Orthorhombic Cu8Au from first principles

This crystal was derived from Pt8Au (Immm) by replacing Pt by Cu.

How was it computed?
Structure relaxed by r2SCAN in the program VASP. Relaxed separately: PBEsol (Quantum ESPRESSO) and the machine-learned potential PET-OMAD-S.

Computing times, on virtual CPUs of a shared AMD EPYC server
Method | k-points | One run
r2SCAN (VASP) | 11×11×11 | not given
r2SCAN (GPAW) | 11×11×11 | 16 min on 8 CPUs
PBEsol (Quantum ESPRESSO) | 11×11×11 | not given
PET-OMAD-S | n/a | under 1 s on 1 CPU
One run is the wall time to compute the 9-atom cell from scratch, at fixed geometry with those k-points, plus any analysis of its bands, orbitals and charges, which differs between methods.

The density of states is a broadened average over interpolated bands, and can be 20% or more from the value at the Fermi level itself.

What does the calculation predict?
Method | Formation energy (eV/atom) | Volume per atom (Å³) | Bulk modulus (GPa) | Density of states within 0.4 eV of E_F (states/eV per atom)
r2SCAN | 0.010 | 12.28 | n/a | 0.28
PBEsol | 0.008 | 12.03 | n/a | 0.29
PET-OMAD-S | 0.006 | 12.07 | 154 | n/a

It has no band gap in r2SCAN, and the states at the Fermi level are mainly Cu d and Cu p. The force field EAM disagrees on the bulk modulus, giving 113 GPa.

What is known of its stability?
At 0 K, PET-OMAD-S finds no imaginary vibration in a supercell of 36 atoms.

Where are the atoms?
The crystal is orthorhombic (Immm). Its primitive cell in POSCAR format:
Cu8Au
1.0
2.6243 0 0
-1.3122 3.8974 5.4016
1.3122 -3.8974 5.4016
Cu Au
8 1
Direct
0.3406 0.3406 0.6594
0.6594 0.6594 0.3406
0 0.3333 0.3333
0 0.6667 0.6667
0.3267 0.6548 0.0014
0.6733 0.3452 0.9986
0.6733 0.0014 0.6548
0.3267 0.9986 0.3452
0 0 0